Relaxed structures: PbSnS2

Sheets with different numbers of (001) layers were taken from layered PbSnS2, stacked as in the bulk. Indices refer to the conventional cell of the ordered crystal (Amm2). Each sheet stands free in vacuum, and its atoms and in-plane lattice relaxed.

A sheet of PbSnS2 (Amm2), 1 layer, relaxed in r2SCAN+rVV10 (our DFT code):
4
Lattice="4.1317 0 0 0 4.1317 0 0 0 15.9149" pbc="T T F"
Sn 0 2.066 6.472
S 2.066 0 6.745
S 0 2.066 9.033
Pb 2.066 0 9.378

A sheet of PbSnS2 (Amm2), 1 layer, relaxed in rVV10 (our DFT code):
4
Lattice="4.2139 0 0 0 4.2133 0 0 0 15.9149" pbc="T T F"
Sn 0 2.107 6.489
S 2.107 0 6.666
S 0 2.107 9.112
Pb 2.107 0 9.361

A sheet of PbSnS2 (Amm2), 1 layer, relaxed in LDA (CP2K):
4
Lattice="4.07 0 0 0 4.07 0 0 0 15.9149" pbc="T T F"
Sn 0 2.035 6.521
S 2.035 0 6.721
S 0 2.035 9.065
Pb 2.035 0 9.321

A sheet of PbSnS2 (Amm2), 2 layers, relaxed in r2SCAN+rVV10 (our DFT code):
8
Lattice="4.1221 0 0 0 4.1459 0 0 0 21.8188" pbc="T T F"
Sn 0 2.073 6.511
S 2.061 0 6.748
S 0 2.073 9.084
Pb 2.061 0 9.397
Sn 2.061 2.073 12.36
S 0 0 12.596
S 2.061 2.073 14.934
Pb 0 0 15.243

A sheet of PbSnS2 (Amm2), 2 layers, relaxed in rVV10 (our DFT code):
8
Lattice="4.1938 0 0 0 4.2301 0 0 0 21.8188" pbc="T T F"
Sn 0 2.115 6.479
S 2.097 0 6.647
S 0 2.115 9.11
Pb 2.097 0 9.358
Sn 2.097 2.115 12.396
S 0 0 12.573
S 2.097 2.115 15.031
Pb 0 0 15.277

A sheet of PbSnS2 (Amm2), 2 layers, relaxed in LDA (CP2K):
8
Lattice="4.0553 0 0 0 4.0814 0 0 0 21.8188" pbc="T T F"
Sn 0 2.041 6.656
S 2.028 0 6.839
S 0 2.041 9.213
Pb 2.028 0 9.458
Sn 2.028 2.041 12.287
S 0 0 12.482
S 2.028 2.041 14.845
Pb 0 0 15.094

A sheet of PbSnS2 (Amm2), 3 layers, relaxed in r2SCAN+rVV10 (our DFT code):
12
Lattice="4.1171 0 0 0 4.1504 0 0 0 27.7228" pbc="T T F"
Sn 0 2.075 6.538
S 2.059 0 6.775
S 0 2.075 9.111
Pb 2.059 0 9.425
Sn 2.059 2.075 12.393
S 0 0 12.608
S 2.059 2.075 14.976
Pb 0 0 15.269
Sn 0 2.075 18.237
S 2.059 0 18.472
S 0 2.075 20.811
Pb 2.059 0 21.119

A sheet of PbSnS2 (Amm2), 3 layers, relaxed in rVV10 (our DFT code):
12
Lattice="4.1867 0 0 0 4.2365 0 0 0 27.7228" pbc="T T F"
Sn 0 2.118 6.47
S 2.093 0 6.637
S 0 2.118 9.101
Pb 2.093 0 9.349
Sn 2.093 2.118 12.386
S 0 0 12.555
S 2.093 2.118 15.027
Pb 0 0 15.274
Sn 0 2.118 18.31
S 2.093 0 18.486
S 0 2.118 20.946
Pb 2.093 0 21.19

A sheet of PbSnS2 (Amm2), 3 layers, relaxed in LDA (CP2K):
12
Lattice="4.0506 0 0 0 4.0844 0 0 0 27.7228" pbc="T T F"
Sn 0 2.042 6.779
S 2.025 0 6.961
S 0 2.042 9.335
Pb 2.025 0 9.582
Sn 2.025 2.042 12.418
S 0 0 12.603
S 2.025 2.042 14.987
Pb 0 0 15.234
Sn 0 2.042 18.069
S 2.025 0 18.262
S 0 2.042 20.628
Pb 2.025 0 20.876

A sheet of PbSnS2 (Amm2), 5 layers, relaxed in r2SCAN+rVV10 (our DFT code):
20
Lattice="4.1037 0 0 0 4.1462 0 0 0 39.5306" pbc="T T F"
Sn 0 2.073 6.586
S 2.052 0 6.773
S 0 2.073 9.144
Pb 2.052 0 9.47
Sn 2.052 2.073 12.435
S 0 0 12.633
S 2.052 2.073 14.993
Pb 0 0 15.327
Sn 0 2.073 18.294
S 2.052 0 18.495
S 0 2.073 20.853
Pb 2.052 0 21.187
Sn 2.052 2.073 24.157
S 0 0 24.363
S 2.052 2.073 26.721
Pb 0 0 27.053
Sn 0 2.073 30.025
S 2.052 0 30.265
S 0 2.073 32.593
Pb 2.052 0 32.93

A sheet of PbSnS2 (Amm2), 5 layers, relaxed in rVV10 (our DFT code):
20
Lattice="4.1729 0 0 0 4.2375 0 0 0 39.5306" pbc="T T F"
Sn 0 2.119 6.435
S 2.086 0 6.572
S 0 2.119 9.054
Pb 2.086 0 9.319
Sn 2.086 2.119 12.355
S 0 0 12.511
S 2.086 2.119 14.976
Pb 0 0 15.255
Sn 0 2.119 18.29
S 2.086 0 18.447
S 0 2.119 20.911
Pb 2.086 0 21.191
Sn 2.086 2.119 24.227
S 0 0 24.391
S 2.086 2.119 26.852
Pb 0 0 27.131
Sn 0 2.119 30.167
S 2.086 0 30.351
S 0 2.119 32.797
Pb 2.086 0 33.068

A sheet of PbSnS2 (Amm2), 5 layers, relaxed in LDA (CP2K):
20
Lattice="4.0378 0 0 0 4.0832 0 0 0 39.5306" pbc="T T F"
Sn 0 2.042 7.012
S 2.019 0 7.16
S 0 2.042 9.559
Pb 2.019 0 9.814
Sn 2.019 2.042 12.649
S 0 0 12.823
S 2.019 2.042 15.2
Pb 0 0 15.479
Sn 0 2.042 18.318
S 2.019 0 18.497
S 0 2.042 20.87
Pb 2.019 0 21.151
Sn 2.019 2.042 23.99
S 0 0 24.177
S 2.019 2.042 26.546
Pb 0 0 26.826
Sn 0 2.042 29.658
S 2.019 0 29.868
S 0 2.042 32.213
Pb 2.019 0 32.49
